TaNbPSbS2 (Cm)

TaNbPSbS2 was built from Ta2PSbS2 (Cm; itself made from TaS by substitution) by making a 1 + 1 superlattice of Ta and Nb (100) planes (on the ordered crystal's own axes).

How was it computed?
VASP relaxed the cell in PBE, with PBE PAW potentials (P, S, Nb_sv, Sb, Ta_pv), a 450 eV cutoff, Gaussian smearing of 0.1 eV. A copy was also relaxed with the machine-learned potential PET-OMAD-S.

Computing times, on virtual CPUs of a shared server
Method | k-points | One run
PBE (VASP) | 11×11×5 | not given
MS2 (GPAW) | 11×11×5 | 8.7 min on 8 CPUs
PET-OMAD-S | n/a | under 1 s on 1 CPU
One run is the wall time to compute the 6-atom cell from scratch, at fixed geometry with those k-points, plus any analysis of its bands, orbitals and charges, which differs between methods.

The density of states is a broadened average over interpolated bands, and can be 20% or more from the value at the Fermi level itself. The formation energy's elemental references include orthorhombic P and the S8 molecule. A review of the runs doubts the density of states, as the average over energy may be far from the value at the Fermi level itself, and can even change the other way.

Where are the atoms?
data_TaNbPSbS2
_symmetry_space_group_name_H-M 'Cm'
_symmetry_Int_Tables_number 8
_cell_length_a 8.829
_cell_length_b 3.316
_cell_length_c 8.046
_cell_angle_alpha 90
_cell_angle_beta 97.44
_cell_angle_gamma 90
loop_
_atom_site_label
_atom_site_fract_x
_atom_site_fract_y
_atom_site_fract_z
P1 0.1667 0 0.8498
S1 0.4172 0 0.5845
S2 0.9182 0 0.1225
Sb1 0.1612 0 0.3904
Nb1 0.8793 0 0.812
Ta1 0.6241 0 0.0742

What does the calculation predict?
Method | Formation energy (eV/atom) | Volume per atom (Å³) | Bulk modulus (GPa) | Density of states within 0.4 eV of E_F (states/eV per atom)
PBE | −0.623 | 19.47 | n/a | 0.40
PET-OMAD-S | −0.747 | 18.63 | 90 | n/a

It has no band gap in PBE, and the states at the Fermi level are mainly Nb d and Ta d.

What is known of its stability?
At 0 K, PET-OMAD-S finds no imaginary vibration in a supercell of 48 atoms.